Relaxed structures: MoCoNi

Films of MoCoNi with (11-20) faces were cut to different thicknesses. Each has the bulk's composition, and bare surfaces. The in-plane lattice was held at the bulk's, and all atoms relaxed.

The (11-20) surface of MoCoNi (P3m1), 3.9 Å film, spin-polarized, relaxed in PBEsol (GPAW):
9
Lattice="6.2112 0 0 0 4.5071 0 0 0 15.6025" pbc="T T F"
Mo 2.118 0.759 6.583
Ni 6.154 2.268 6.655
Co 4.173 3.729 6.692
Ni 6.186 0.098 7.801
Co 4.16 1.386 7.801
Mo 2.032 3.032 7.801
Ni 6.154 2.268 8.948
Co 4.173 3.729 8.91
Mo 2.118 0.759 9.02

The (11-20) surface of MoCoNi (P3m1), 5.2 Å film, spin-polarized, relaxed in PBEsol (GPAW):
12
Lattice="6.2112 0 0 0 4.5071 0 0 0 16.9038" pbc="T T F"
Mo 2.092 0.745 6.601
Ni 6.135 2.273 6.744
Co 4.198 3.751 6.787
Ni 6.186 0.073 7.71
Mo 2.07 2.993 7.699
Co 4.165 1.433 7.767
Co 4.165 3.686 9.137
Mo 2.07 0.74 9.204
Ni 6.186 2.326 9.194
Co 4.198 1.497 10.117
Ni 6.135 0.019 10.16
Mo 2.092 2.998 10.303

The (11-20) surface of MoCoNi (P3m1), 6.5 Å film, spin-polarized, relaxed in PBEsol (GPAW):
15
Lattice="6.2112 0 0 0 4.5071 0 0 0 18.2051" pbc="T T F"
Mo 2.153 0.749 6.489
Ni 6.131 2.263 6.735
Co 4.199 3.73 6.785
Mo 2.058 3.02 7.657
Ni 6.193 0.077 7.787
Co 4.129 1.415 7.792
Mo 2.088 0.751 9.103
Ni 6.16 2.285 9.103
Co 4.138 3.755 9.103
Ni 6.193 0.077 10.418
Co 4.129 1.415 10.413
Mo 2.058 3.02 10.548
Co 4.199 3.73 11.42
Ni 6.131 2.263 11.47
Mo 2.153 0.749 11.716
